Relaxed structures: Pb4Cd2Se5Te

Films of Pb4Cd2Se5Te with (10-10) faces were cut to different thicknesses. Each has the bulk's composition, and bare surfaces. Indices refer to the conventional cell of the ordered crystal (P-3m1). The in-plane lattice was held at the bulk's, and all atoms relaxed.

Pb4Cd2Se5Te (P-3m1), relaxed in optB88-vdW (CP2K):
{"group": "P-3m1", "cell": {"a": 4.369, "c": 21.362}, "sites": [["Cd", "2d", "1/3", "2/3", 0.4172], ["Pb", "2c", 0, 0, 0.2591], ["Pb", "2d", "1/3", "2/3", 0.9136], ["Se", "1a", 0, 0, 0], ["Se", "2d", "1/3", "2/3", 0.1726], ["Se", "2d", "1/3", "2/3", 0.6539], ["Te", "1b", 0, 0, 0.5]]}

The (10-10) surface of Pb4Cd2Se5Te (P-3m1), 3.7 Å film, relaxed in HSE06 (our DFT code):
12
Lattice="4.2949 0 0 0 21.0199 0 0 0 15.4529" pbc="T T F"
Se 0 3.077 5.734
Pb 2.147 5.104 5.685
Pb 0 19.092 7.308
Se 0 6.13 7.479
Se 2.147 0 7.726
Cd 0 8.613 7.66
Te 2.147 10.51 7.726
Cd 0 12.407 7.793
Se 0 14.89 7.974
Pb 0 1.928 8.145
Se 0 17.943 9.719
Pb 2.147 15.916 9.768

The (10-10) surface of Pb4Cd2Se5Te (P-3m1), 3.7 Å film, relaxed in PBEsol (our DFT code):
12
Lattice="4.2485 0 0 0 20.7673 0 0 0 15.4529" pbc="T T F"
Pb 2.124 5.077 5.636
Se 0 3.05 5.672
Pb 0 18.831 7.353
Se 0 6.016 7.455
Se 2.124 0 7.726
Cd 0 8.498 7.657
Te 2.124 10.384 7.726
Cd 0 12.27 7.795
Se 0 14.752 7.998
Pb 0 1.936 8.1
Pb 2.124 15.69 9.817
Se 0 17.717 9.781

The (10-10) surface of Pb4Cd2Se5Te (P-3m1), 3.7 Å film, relaxed in r2SCAN (our DFT code):
12
Lattice="4.2971 0 0 0 21.0564 0 0 0 15.4529" pbc="T T F"
Se 0 3.08 5.735
Pb 2.149 5.122 5.692
Pb 0 19.125 7.3
Se 0 6.144 7.496
Se 2.149 0 7.726
Cd 0 8.63 7.658
Te 2.149 10.528 7.726
Cd 0 12.426 7.795
Se 0 14.913 7.957
Pb 0 1.932 8.153
Se 0 17.977 9.718
Pb 2.149 15.935 9.761

The (10-10) surface of Pb4Cd2Se5Te (P-3m1), 3.7 Å film, relaxed in optB88-vdW (CP2K):
12
Lattice="4.3688 0 0 0 21.3618 0 0 0 15.4529" pbc="T T F"
Se 0 3.147 5.704
Pb 2.184 5.235 5.7
Pb 0 19.378 7.286
Se 0 6.189 7.581
Se 2.184 0 7.726
Cd 0 8.735 7.721
Te 2.184 10.681 7.726
Cd 0 12.627 7.732
Se 0 15.173 7.872
Pb 0 1.984 8.167
Se 0 18.215 9.749
Pb 2.184 16.127 9.753

The (10-10) surface of Pb4Cd2Se5Te (P-3m1), 7.4 Å film, relaxed in HSE06 (our DFT code):
24
Lattice="4.2949 0 0 0 21.0199 0 0 0 19.1322" pbc="T T F"
Se 0 2.622 5.548
Pb 2.147 4.33 6.169
Cd 0 9.015 6.852
Pb 0 18.403 7.415
Te 2.147 10.501 7.528
Se 0 13.803 7.7
Se 2.147 20.148 7.687
Se 0 6.54 7.826
Pb 0 1.541 8.19
Pb 2.147 15.456 8.552
Se 2.147 3.407 8.966
Cd 2.147 7.999 8.965
Cd 0 13.02 10.167
Se 0 17.613 10.166
Pb 0 5.564 10.58
Pb 2.147 19.478 10.942
Se 2.147 14.48 11.306
Se 0 0.872 11.445
Se 2.147 7.217 11.432
Te 0 10.519 11.604
Pb 2.147 2.617 11.717
Cd 2.147 12.005 12.28
Pb 0 16.69 12.964
Se 2.147 18.398 13.584

The (10-10) surface of Pb4Cd2Se5Te (P-3m1), 7.4 Å film, relaxed in PBEsol (our DFT code):
24
Lattice="4.2485 0 0 0 20.7673 0 0 0 19.1322" pbc="T T F"
Se 0 2.664 5.554
Pb 2.124 4.386 6.186
Cd 0 8.984 7.079
Pb 0 18.178 7.47
Se 0 13.629 7.643
Te 2.124 10.503 7.72
Se 2.124 19.95 7.801
Se 0 6.459 7.865
Pb 0 1.552 8.181
Pb 2.124 15.301 8.532
Se 2.124 3.441 8.957
Cd 2.124 7.926 9.037
Cd 0 12.841 10.095
Se 0 17.326 10.175
Pb 0 5.466 10.6
Pb 2.124 19.215 10.951
Se 0 0.817 11.331
Se 2.124 14.308 11.267
Te 0 10.264 11.412
Se 2.124 7.138 11.489
Pb 2.124 2.589 11.662
Cd 2.124 11.783 12.053
Pb 0 16.381 12.947
Se 2.124 18.104 13.578

The (10-10) surface of Pb4Cd2Se5Te (P-3m1), 7.4 Å film, relaxed in r2SCAN (our DFT code):
24
Lattice="4.2971 0 0 0 21.0564 0 0 0 19.1322" pbc="T T F"
Se 0 2.628 5.569
Pb 2.149 4.35 6.186
Cd 0 9.053 6.965
Pb 0 18.429 7.393
Te 2.149 10.558 7.61
Se 0 13.852 7.646
Se 2.149 20.189 7.665
Se 0 6.561 7.875
Pb 0 1.531 8.208
Pb 2.149 15.508 8.52
Se 2.149 3.408 8.981
Cd 2.149 8.033 9.033
Cd 0 13.023 10.099
Se 0 17.649 10.151
Pb 0 5.549 10.612
Pb 2.149 19.525 10.924
Se 2.149 14.495 11.257
Se 0 0.867 11.467
Se 2.149 7.204 11.486
Te 0 10.498 11.522
Pb 2.149 2.627 11.739
Cd 2.149 12.004 12.167
Pb 0 16.707 12.946
Se 2.149 18.428 13.564

The (10-10) surface of Pb4Cd2Se5Te (P-3m1), 7.4 Å film, relaxed in optB88-vdW (CP2K):
24
Lattice="4.3688 0 0 0 21.3618 0 0 0 19.1322" pbc="T T F"
Se 0 2.742 5.733
Pb 2.184 4.495 6.364
Cd 0 9.177 6.979
Pb 0 18.855 7.101
Se 0 13.941 7.417
Se 2.184 20.632 7.465
Te 2.184 10.715 7.667
Se 0 6.692 8.04
Pb 2.184 15.651 8.276
Pb 0 1.631 8.417
Cd 2.184 8.208 9.193
Se 2.184 3.51 9.258
Cd 0 13.154 9.939
Se 0 17.852 9.875
Pb 2.184 19.731 10.716
Pb 0 5.711 10.856
Se 2.184 14.67 11.092
Te 0 10.647 11.465
Se 0 0.73 11.667
Se 2.184 7.421 11.716
Pb 2.184 2.507 12.031
Cd 2.184 12.185 12.153
Pb 0 16.867 12.768
Se 2.184 18.62 13.399

The (10-10) surface of Pb4Cd2Se5Te (P-3m1), 11.0 Å film, relaxed in HSE06 (our DFT code):
36
Lattice="4.2949 0 0 0 21.0199 0 0 0 22.8115" pbc="T T F"
Se 0 14.294 5.707
Pb 0 19.679 6.544
Se 0 3.87 6.738
Pb 2.147 15.743 6.862
Te 2.147 10.595 7.049
Se 2.147 0.177 7.577
Cd 0 12.659 7.714
Pb 2.147 5.365 7.817
Cd 0 9.607 8.573
Se 0 17.774 8.582
Pb 0 2.151 8.97
Se 2.147 14.032 9.308
Se 0 7.192 9.689
Pb 2.147 19.406 10.05
Se 2.147 3.756 10.364
Pb 0 15.775 10.782
Cd 2.147 8.3 11.098
Se 0 0 11.406
Te 0 10.51 11.406
Cd 2.147 12.72 11.714
Pb 0 5.245 12.03
Se 2.147 17.264 12.448
Pb 2.147 1.614 12.762
Se 0 13.828 13.122
Se 2.147 6.988 13.504
Pb 0 18.869 13.841
Se 0 3.246 14.23
Cd 0 11.413 14.239
Pb 2.147 15.655 14.995
Cd 0 8.361 15.097
Se 2.147 20.843 15.234
Te 2.147 10.425 15.763
Pb 2.147 5.277 15.949
Se 0 17.15 16.074
Pb 0 1.341 16.267
Se 0 6.726 17.105

The (10-10) surface of Pb4Cd2Se5Te (P-3m1), 11.0 Å film, relaxed in PBEsol (our DFT code):
36
Lattice="4.2485 0 0 0 20.7673 0 0 0 22.8115" pbc="T T F"
Se 0 14.11 5.776
Pb 0 19.436 6.587
Se 0 3.792 6.787
Pb 2.124 15.572 6.944
Te 2.124 10.5 7.07
Se 2.124 0.222 7.602
Cd 0 12.523 7.816
Pb 2.124 5.293 7.881
Cd 0 9.529 8.595
Se 0 17.531 8.623
Pb 0 2.083 9.027
Se 2.124 13.828 9.349
Se 0 7.093 9.65
Pb 2.124 19.157 10.054
Se 2.124 3.697 10.408
Pb 0 15.555 10.807
Cd 2.124 8.216 11.047
Se 0 0 11.406
Te 0 10.384 11.406
Cd 2.124 12.551 11.764
Pb 0 5.212 12.004
Se 2.124 17.07 12.403
Pb 2.124 1.611 12.758
Se 0 13.674 13.162
Se 2.124 6.939 13.463
Pb 0 18.685 13.785
Se 0 3.236 14.189
Cd 0 11.238 14.216
Pb 2.124 15.474 14.93
Cd 0 8.244 14.996
Se 2.124 20.545 15.209
Te 2.124 10.268 15.741
Pb 2.124 5.195 15.868
Se 0 16.975 16.025
Pb 0 1.332 16.224
Se 0 6.657 17.036

The (10-10) surface of Pb4Cd2Se5Te (P-3m1), 11.0 Å film, relaxed in r2SCAN (our DFT code):
36
Lattice="4.2971 0 0 0 21.0564 0 0 0 22.8115" pbc="T T F"
Se 0 14.275 5.733
Pb 0 19.681 6.541
Se 0 3.852 6.72
Pb 2.149 15.751 6.863
Te 2.149 10.609 7.054
Se 2.149 0.161 7.572
Pb 2.149 5.365 7.79
Cd 0 12.669 7.775
Cd 0 9.624 8.573
Se 0 17.79 8.595
Pb 0 2.134 8.963
Se 2.149 14.046 9.325
Se 0 7.196 9.669
Pb 2.149 19.429 10.056
Se 2.149 3.76 10.347
Pb 0 15.8 10.804
Cd 2.149 8.32 11.07
Se 0 0 11.406
Te 0 10.528 11.406
Cd 2.149 12.736 11.741
Pb 0 5.256 12.008
Se 2.149 17.296 12.464
Pb 2.149 1.627 12.755
Se 0 13.861 13.142
Se 2.149 7.011 13.486
Pb 0 18.922 13.849
Se 0 3.266 14.216
Cd 0 11.432 14.238
Cd 0 8.388 15.036
Pb 2.149 15.691 15.021
Se 2.149 20.895 15.24
Te 2.149 10.447 15.757
Pb 2.149 5.306 15.948
Se 0 17.205 16.091
Pb 0 1.375 16.271
Se 0 6.782 17.078

The (10-10) surface of Pb4Cd2Se5Te (P-3m1), 11.0 Å film, relaxed in optB88-vdW (CP2K):
36
Lattice="4.3688 0 0 0 21.3618 0 0 0 22.8115" pbc="T T F"
Se 0 14.463 5.645
Pb 0 19.995 6.424
Se 0 3.906 6.665
Pb 2.184 15.984 6.783
Te 2.184 10.75 6.948
Se 2.184 0.194 7.481
Pb 2.184 5.467 7.728
Cd 0 12.85 7.739
Cd 0 9.778 8.514
Se 0 18.047 8.516
Pb 0 2.175 8.973
Se 2.184 14.217 9.288
Se 0 7.305 9.638
Pb 2.184 19.708 10
Se 2.184 3.824 10.368
Pb 0 16.004 10.771
Cd 2.184 8.465 11.056
Se 0 0 11.406
Te 0 10.681 11.406
Cd 2.184 12.897 11.756
Pb 0 5.358 12.04
Se 2.184 17.538 12.444
Pb 2.184 1.654 12.812
Se 0 14.057 13.174
Se 2.184 7.145 13.523
Pb 0 19.186 13.838
Se 0 3.315 14.295
Cd 0 11.584 14.297
Cd 0 8.511 15.072
Pb 2.184 15.895 15.083
Se 2.184 21.168 15.33
Te 2.184 10.612 15.864
Pb 2.184 5.378 16.029
Se 0 17.456 16.147
Pb 0 1.367 16.387
Se 0 6.899 17.166
